Computed properties of MoRu3RhAl3 (Amm2)

This crystal was modelled from NbRu3RhAl3 (Amm2; itself made from RuAl by substitution) by replacing Nb by Mo.

We optimised the atoms and lattice with plane-wave r2SCAN in our DFT code, keeping the symmetry. For comparison we relaxed it with PBEsol (our DFT code).

Computing times, on virtual CPUs of a shared AMD EPYC server
Method | k-points | One run
r2SCAN (our DFT code) | 8×7×7 | 89 s on 1 CPU
PBEsol (our DFT code) | 8×7×7 | 44 s on 1 CPU
rSCAN (GPAW) | 8×7×7 | not given
OFR2 (VASP) | 8×7×7 | not given
HSE06 (our DFT code) | 7×6×6 | 71 s on 4 CPUs
One run is the wall time to compute the 8-atom cell from scratch, at fixed geometry with those k-points, plus any analysis of its bands, orbitals and charges, which differs between methods.

The resistivity is only the part that phonons cause in a perfect, ordered crystal, by the Boltzmann equation with harmonic phonons and no thermal expansion. In tests, half of 74 compounds measured 1.1 to 2 times r2SCAN's value, or 1.2 to 2.1 times PBEsol's, in part from their defects. A quarter measured more, carbides often several times as much, and a few about a third less than was computed. The mean over directions is the inverse of the mean conductivity, and is near a polycrystal's value.

The crystal is orthorhombic (Amm2). Its primitive cell in JSON:
{"lattice_angstrom": [[4.2662, 0.0, 0.0], [0.0, 4.248, 3.0152], [0.0, -4.248, 3.0152]], "species": ["Al", "Al", "Al", "Mo", "Ru", "Ru", "Ru", "Rh"], "fractional": [[0.0, 0.5002, 0.0029], [0.0, 0.0029, 0.5002], [0.5, 0.2489, 0.2489], [0.5, 0.7425, 0.7425], [0.0, 0.5029, 0.5029], [0.5, 0.2469, 0.7505], [0.5, 0.7505, 0.2469], [0.0, 0.0052, 0.0052]]}

At 0 K, r2SCAN finds no imaginary vibration in a supercell of 96 atoms.

Method | Formation energy (eV/atom) | Volume per atom (Å³) | Resistivity from phonons at 300 K (mean over directions), in μΩ cm | Bulk modulus (GPa)
r2SCAN | −0.681 | 13.66 | n/a | n/a
PBEsol | −0.597 | 13.52 | 29.9 | 242

It has no band gap in r2SCAN, and the states at the Fermi level are mainly Ru d and Mo d. It has none in HSE06 either.